Relaxed structures: AuCu5Sn3Bi3

In AuCu5Sn3Bi3, one Cu atom in 15 (site 1 of 5) was replaced by Fe, Ni or Ag. All runs used one cell of 36 atoms, in which the atoms and the lattice relaxed.

AuCu5Sn3Bi3 (P3m1), relaxed in r2SCAN:
{"group": "P3m1", "cell": {"a": 4.302, "c": 15.525}, "sites": [["Au", "1a", 0, 0, 0.5077], ["Bi", "1b", "1/3", "2/3", 0.242], ["Bi", "1b", "1/3", "2/3", 0.9174], ["Bi", "1c", "2/3", "1/3", 0.4085], ["Cu", "1a", 0, 0, 0.0003], ["Cu", "1a", 0, 0, 0.1586], ["Cu", "1a", 0, 0, 0.3256], ["Cu", "1a", 0, 0, 0.6759], ["Cu", "1a", 0, 0, 0.8331], ["Sn", "1b", "1/3", "2/3", 0.5991], ["Sn", "1c", "2/3", "1/3", 0.0787], ["Sn", "1c", "2/3", "1/3", 0.7529]]}

AuCu5Sn3Bi3 (P3m1), relaxed in PBEsol:
{"group": "P3m1", "cell": {"a": 4.282, "c": 15.356}, "sites": [["Au", "1a", 0, 0, 0.4931], ["Bi", "1b", "1/3", "2/3", 0.0826], ["Bi", "1b", "1/3", "2/3", 0.7581], ["Bi", "1c", "2/3", "1/3", 0.5915], ["Cu", "1a", 0, 0, 0.1665], ["Cu", "1a", 0, 0, 0.3244], ["Cu", "1a", 0, 0, 0.6742], ["Cu", "1a", 0, 0, 0.8408], ["Cu", "1a", 0, 0, 0.9998], ["Sn", "1b", "1/3", "2/3", 0.4018], ["Sn", "1c", "2/3", "1/3", 0.2464], ["Sn", "1c", "2/3", "1/3", 0.9209]]}

AuCu5Sn3Bi3 (P3m1), relaxed in r2SCAN+rVV10:
{"group": "P3m1", "cell": {"a": 4.279, "c": 15.442}, "sites": [["Au", "1a", 0, 0, 0.4925], ["Bi", "1b", "1/3", "2/3", 0.0826], ["Bi", "1b", "1/3", "2/3", 0.7581], ["Bi", "1c", "2/3", "1/3", 0.5915], ["Cu", "1a", 0, 0, 0.1668], ["Cu", "1a", 0, 0, 0.3242], ["Cu", "1a", 0, 0, 0.6743], ["Cu", "1a", 0, 0, 0.8413], ["Cu", "1a", 0, 0, 0.9997], ["Sn", "1b", "1/3", "2/3", 0.4008], ["Sn", "1c", "2/3", "1/3", 0.2471], ["Sn", "1c", "2/3", "1/3", 0.9211]]}

AuCu5Sn3Bi3 (P3m1), relaxed in HSE06:
{"group": "P3m1", "cell": {"a": 4.317, "c": 15.595}, "sites": [["Au", "1a", 0, 0, 0.5069], ["Bi", "1b", "1/3", "2/3", 0.2424], ["Bi", "1b", "1/3", "2/3", 0.9172], ["Bi", "1c", "2/3", "1/3", 0.4097], ["Cu", "1a", 0, 0, 0.0002], ["Cu", "1a", 0, 0, 0.1597], ["Cu", "1a", 0, 0, 0.3265], ["Cu", "1a", 0, 0, 0.6749], ["Cu", "1a", 0, 0, 0.8332], ["Sn", "1b", "1/3", "2/3", 0.5966], ["Sn", "1c", "2/3", "1/3", 0.0792], ["Sn", "1c", "2/3", "1/3", 0.7536]]}

AuCu5Sn3Bi3 (P3m1), relaxed in HSEsol:
{"group": "P3m1", "cell": {"a": 4.265, "c": 15.397}, "sites": [["Au", "1a", 0, 0, 0.4932], ["Bi", "1b", "1/3", "2/3", 0.5906], ["Bi", "1c", "2/3", "1/3", 0.0828], ["Bi", "1c", "2/3", "1/3", 0.758], ["Cu", "1a", 0, 0, 0.1667], ["Cu", "1a", 0, 0, 0.3249], ["Cu", "1a", 0, 0, 0.6736], ["Cu", "1a", 0, 0, 0.8404], ["Cu", "1a", 0, 0, 0.9998], ["Sn", "1b", "1/3", "2/3", 0.2465], ["Sn", "1b", "1/3", "2/3", 0.9207], ["Sn", "1c", "2/3", "1/3", 0.4027]]}

Fe substituting for Cu (site 1 of 5) in AuCu5Sn3Bi3 (P3m1), 1 in 15, spin-polarized, relaxed in r2SCAN:
{"group": "P31m", "cell": {"a": 7.447, "c": 15.56}, "sites": [["Au", "1a", 0, 0, 0.5077], ["Au", "2b", "1/3", "2/3", 0.5077], ["Bi", "3c", 0, 0.3333, 0.4087], ["Bi", "3c", 0, 0.666, 0.2427], ["Bi", "3c", 0, 0.667, 0.9177], ["Cu", "1a", 0, 0, 0.1596], ["Cu", "1a", 0, 0, 0.3252], ["Cu", "1a", 0, 0, 0.676], ["Cu", "1a", 0, 0, 0.833], ["Cu", "2b", "1/3", "2/3", 0.0005], ["Cu", "2b", "1/3", "2/3", 0.1583], ["Cu", "2b", "1/3", "2/3", 0.3259], ["Cu", "2b", "1/3", "2/3", 0.6759], ["Cu", "2b", "1/3", "2/3", 0.8333], ["Fe", "1a", 0, 0, 0.0004], ["Sn", "3c", 0, 0.3326, 0.0782], ["Sn", "3c", 0, 0.3329, 0.7517], ["Sn", "3c", 0, 0.6668, 0.5992]]}

Fe substituting for Cu (site 1 of 5) in AuCu5Sn3Bi3 (P3m1), 1 in 15, spin-polarized, relaxed in PBEsol:
{"group": "P31m", "cell": {"a": 7.39, "c": 15.414}, "sites": [["Au", "1a", 0, 0, 0.5068], ["Au", "2b", "1/3", "2/3", 0.5074], ["Bi", "3c", 0, 0.3339, 0.4083], ["Bi", "3c", 0, 0.6652, 0.2423], ["Bi", "3c", 0, 0.6732, 0.9192], ["Cu", "1a", 0, 0, 0.16], ["Cu", "1a", 0, 0, 0.3251], ["Cu", "1a", 0, 0, 0.6755], ["Cu", "1a", 0, 0, 0.8322], ["Cu", "2b", "1/3", "2/3", 0.0001], ["Cu", "2b", "1/3", "2/3", 0.1577], ["Cu", "2b", "1/3", "2/3", 0.3256], ["Cu", "2b", "1/3", "2/3", 0.6764], ["Cu", "2b", "1/3", "2/3", 0.8348], ["Fe", "1a", 0, 0, 0.0005], ["Sn", "3c", 0, 0.3269, 0.0769], ["Sn", "3c", 0, 0.3337, 0.753], ["Sn", "3c", 0, 0.6667, 0.5989]]}

Fe substituting for Cu (site 1 of 5) in AuCu5Sn3Bi3 (P3m1), 1 in 15, spin-polarized, relaxed in r2SCAN+rVV10:
{"group": "P31m", "cell": {"a": 7.408, "c": 15.479}, "sites": [["Au", "1a", 0, 0, 0.5074], ["Au", "2b", "1/3", "2/3", 0.5075], ["Bi", "3c", 0, 0.3334, 0.4087], ["Bi", "3c", 0, 0.666, 0.2425], ["Bi", "3c", 0, 0.667, 0.9177], ["Cu", "1a", 0, 0, 0.1598], ["Cu", "1a", 0, 0, 0.3255], ["Cu", "1a", 0, 0, 0.6759], ["Cu", "1a", 0, 0, 0.833], ["Cu", "2b", "1/3", "2/3", 0.0004], ["Cu", "2b", "1/3", "2/3", 0.1584], ["Cu", "2b", "1/3", "2/3", 0.326], ["Cu", "2b", "1/3", "2/3", 0.6759], ["Cu", "2b", "1/3", "2/3", 0.8334], ["Fe", "1a", 0, 0, 0.0004], ["Sn", "3c", 0, 0.3327, 0.0784], ["Sn", "3c", 0, 0.3329, 0.7518], ["Sn", "3c", 0, 0.6668, 0.5992]]}

Ni substituting for Cu (site 1 of 5) in AuCu5Sn3Bi3 (P3m1), 1 in 15, relaxed in r2SCAN:
{"group": "P31m", "cell": {"a": 7.422, "c": 15.57}, "sites": [["Au", "1a", 0, 0, 0.5076], ["Au", "2b", "1/3", "2/3", 0.5084], ["Bi", "3c", 0, 0.3332, 0.408], ["Bi", "3c", 0, 0.6652, 0.2423], ["Bi", "3c", 0, 0.6742, 0.9198], ["Cu", "1a", 0, 0, 0.1597], ["Cu", "1a", 0, 0, 0.3246], ["Cu", "1a", 0, 0, 0.676], ["Cu", "1a", 0, 0, 0.8323], ["Cu", "2b", "1/3", "2/3", 0.1569], ["Cu", "2b", "1/3", "2/3", 0.3251], ["Cu", "2b", "1/3", "2/3", 0.6768], ["Cu", "2b", "1/3", "2/3", 0.8343], ["Cu", "2b", "1/3", "2/3", 0], ["Ni", "1a", 0, 0, 0.0007], ["Sn", "3c", 0, 0.3246, 0.0758], ["Sn", "3c", 0, 0.3336, 0.753], ["Sn", "3c", 0, 0.6672, 0.5998]]}

Ni substituting for Cu (site 1 of 5) in AuCu5Sn3Bi3 (P3m1), 1 in 15, relaxed in PBEsol:
{"group": "P31m", "cell": {"a": 7.389, "c": 15.39}, "sites": [["Au", "1a", 0, 0, 0.5067], ["Au", "2b", "1/3", "2/3", 0.5074], ["Bi", "3c", 0, 0.3333, 0.408], ["Bi", "3c", 0, 0.6652, 0.242], ["Bi", "3c", 0, 0.6738, 0.9196], ["Cu", "1a", 0, 0, 0.1602], ["Cu", "1a", 0, 0, 0.325], ["Cu", "1a", 0, 0, 0.6756], ["Cu", "1a", 0, 0, 0.8326], ["Cu", "2b", "1/3", "2/3", 0.1576], ["Cu", "2b", "1/3", "2/3", 0.3254], ["Cu", "2b", "1/3", "2/3", 0.6765], ["Cu", "2b", "1/3", "2/3", 0.8347], ["Cu", "2b", "1/3", "2/3", 0.9999], ["Ni", "1a", 0, 0, 0.0005], ["Sn", "3c", 0, 0.3254, 0.0765], ["Sn", "3c", 0, 0.3338, 0.7538], ["Sn", "3c", 0, 0.667, 0.5987]]}

Ni substituting for Cu (site 1 of 5) in AuCu5Sn3Bi3 (P3m1), 1 in 15, relaxed in r2SCAN+rVV10:
{"group": "P31m", "cell": {"a": 7.385, "c": 15.476}, "sites": [["Au", "1a", 0, 0, 0.5073], ["Au", "2b", "1/3", "2/3", 0.508], ["Bi", "3c", 0, 0.3332, 0.408], ["Bi", "3c", 0, 0.6652, 0.2422], ["Bi", "3c", 0, 0.6739, 0.9197], ["Cu", "1a", 0, 0, 0.1599], ["Cu", "1a", 0, 0, 0.325], ["Cu", "1a", 0, 0, 0.6758], ["Cu", "1a", 0, 0, 0.8324], ["Cu", "2b", "1/3", "2/3", 0], ["Cu", "2b", "1/3", "2/3", 0.1571], ["Cu", "2b", "1/3", "2/3", 0.3254], ["Cu", "2b", "1/3", "2/3", 0.6766], ["Cu", "2b", "1/3", "2/3", 0.8344], ["Ni", "1a", 0, 0, 0.0007], ["Sn", "3c", 0, 0.325, 0.0761], ["Sn", "3c", 0, 0.3337, 0.753], ["Sn", "3c", 0, 0.6671, 0.5996]]}

Ag substituting for Cu (site 1 of 5) in AuCu5Sn3Bi3 (P3m1), 1 in 15, relaxed in r2SCAN:
{"group": "P31m", "cell": {"a": 7.482, "c": 15.592}, "sites": [["Ag", "1a", 0, 0, 0.0013], ["Au", "1a", 0, 0, 0.5077], ["Au", "2b", "1/3", "2/3", 0.5071], ["Bi", "3c", 0, 0.3337, 0.4096], ["Bi", "3c", 0, 0.6553, 0.9132], ["Bi", "3c", 0, 0.666, 0.2434], ["Cu", "1a", 0, 0, 0.1659], ["Cu", "1a", 0, 0, 0.3289], ["Cu", "1a", 0, 0, 0.6742], ["Cu", "1a", 0, 0, 0.8295], ["Cu", "2b", "1/3", "2/3", 0.0006], ["Cu", "2b", "1/3", "2/3", 0.1602], ["Cu", "2b", "1/3", "2/3", 0.3266], ["Cu", "2b", "1/3", "2/3", 0.6743], ["Cu", "2b", "1/3", "2/3", 0.8307], ["Sn", "3c", 0, 0.3332, 0.7514], ["Sn", "3c", 0, 0.345, 0.0827], ["Sn", "3c", 0, 0.6659, 0.5976]]}

Ag substituting for Cu (site 1 of 5) in AuCu5Sn3Bi3 (P3m1), 1 in 15, relaxed in PBEsol:
{"group": "P31m", "cell": {"a": 7.444, "c": 15.426}, "sites": [["Ag", "1a", 0, 0, 0.0012], ["Au", "1a", 0, 0, 0.5067], ["Au", "2b", "1/3", "2/3", 0.5064], ["Bi", "3c", 0, 0.3338, 0.4094], ["Bi", "3c", 0, 0.6565, 0.9136], ["Bi", "3c", 0, 0.6662, 0.2435], ["Cu", "1a", 0, 0, 0.1662], ["Cu", "1a", 0, 0, 0.329], ["Cu", "1a", 0, 0, 0.6739], ["Cu", "1a", 0, 0, 0.8298], ["Cu", "2b", "1/3", "2/3", 0.0004], ["Cu", "2b", "1/3", "2/3", 0.1606], ["Cu", "2b", "1/3", "2/3", 0.3267], ["Cu", "2b", "1/3", "2/3", 0.6743], ["Cu", "2b", "1/3", "2/3", 0.8313], ["Sn", "3c", 0, 0.3329, 0.7519], ["Sn", "3c", 0, 0.3437, 0.0826], ["Sn", "3c", 0, 0.6661, 0.5969]]}

Ag substituting for Cu (site 1 of 5) in AuCu5Sn3Bi3 (P3m1), 1 in 15, relaxed in r2SCAN+rVV10:
{"group": "P31m", "cell": {"a": 7.442, "c": 15.505}, "sites": [["Ag", "1a", 0, 0, 0.0012], ["Au", "1a", 0, 0, 0.5073], ["Au", "2b", "1/3", "2/3", 0.5069], ["Bi", "3c", 0, 0.3338, 0.4095], ["Bi", "3c", 0, 0.6556, 0.9134], ["Bi", "3c", 0, 0.6661, 0.2434], ["Cu", "1a", 0, 0, 0.1658], ["Cu", "1a", 0, 0, 0.329], ["Cu", "1a", 0, 0, 0.674], ["Cu", "1a", 0, 0, 0.8295], ["Cu", "2b", "1/3", "2/3", 0.0006], ["Cu", "2b", "1/3", "2/3", 0.1603], ["Cu", "2b", "1/3", "2/3", 0.3267], ["Cu", "2b", "1/3", "2/3", 0.6743], ["Cu", "2b", "1/3", "2/3", 0.8309], ["Sn", "3c", 0, 0.3331, 0.7513], ["Sn", "3c", 0, 0.3444, 0.0826], ["Sn", "3c", 0, 0.666, 0.5977]]}

Ag substituting for Cu (site 1 of 5) in AuCu5Sn3Bi3 (P3m1), 1 in 15, relaxed in HSE06:
{"group": "P31m", "cell": {"a": 7.509, "c": 15.659}, "sites": [["Ag", "1a", 0, 0, 0.0013], ["Au", "1a", 0, 0, 0.5069], ["Au", "2b", "1/3", "2/3", 0.5063], ["Bi", "3c", 0, 0.3336, 0.4109], ["Bi", "3c", 0, 0.6563, 0.9129], ["Bi", "3c", 0, 0.6659, 0.2437], ["Cu", "1a", 0, 0, 0.1664], ["Cu", "1a", 0, 0, 0.3294], ["Cu", "1a", 0, 0, 0.6737], ["Cu", "1a", 0, 0, 0.8301], ["Cu", "2b", "1/3", "2/3", 0.0002], ["Cu", "2b", "1/3", "2/3", 0.1611], ["Cu", "2b", "1/3", "2/3", 0.3273], ["Cu", "2b", "1/3", "2/3", 0.6735], ["Cu", "2b", "1/3", "2/3", 0.831], ["Sn", "3c", 0, 0.3335, 0.7523], ["Sn", "3c", 0, 0.3444, 0.083], ["Sn", "3c", 0, 0.6659, 0.595]]}

Ag substituting for Cu (site 1 of 5) in AuCu5Sn3Bi3 (P3m1), 1 in 15, relaxed in HSEsol:
{"group": "P31m", "cell": {"a": 7.417, "c": 15.459}, "sites": [["Ag", "1a", 0, 0, 0.0012], ["Au", "1a", 0, 0, 0.5066], ["Au", "2b", "1/3", "2/3", 0.5063], ["Bi", "3c", 0, 0.3339, 0.4104], ["Bi", "3c", 0, 0.6566, 0.9132], ["Bi", "3c", 0, 0.6661, 0.2434], ["Cu", "1a", 0, 0, 0.1662], ["Cu", "1a", 0, 0, 0.3294], ["Cu", "1a", 0, 0, 0.6734], ["Cu", "1a", 0, 0, 0.8299], ["Cu", "2b", "1/3", "2/3", 0.0002], ["Cu", "2b", "1/3", "2/3", 0.1609], ["Cu", "2b", "1/3", "2/3", 0.3272], ["Cu", "2b", "1/3", "2/3", 0.6737], ["Cu", "2b", "1/3", "2/3", 0.8312], ["Sn", "3c", 0, 0.3333, 0.7521], ["Sn", "3c", 0, 0.3439, 0.0827], ["Sn", "3c", 0, 0.666, 0.5962]]}
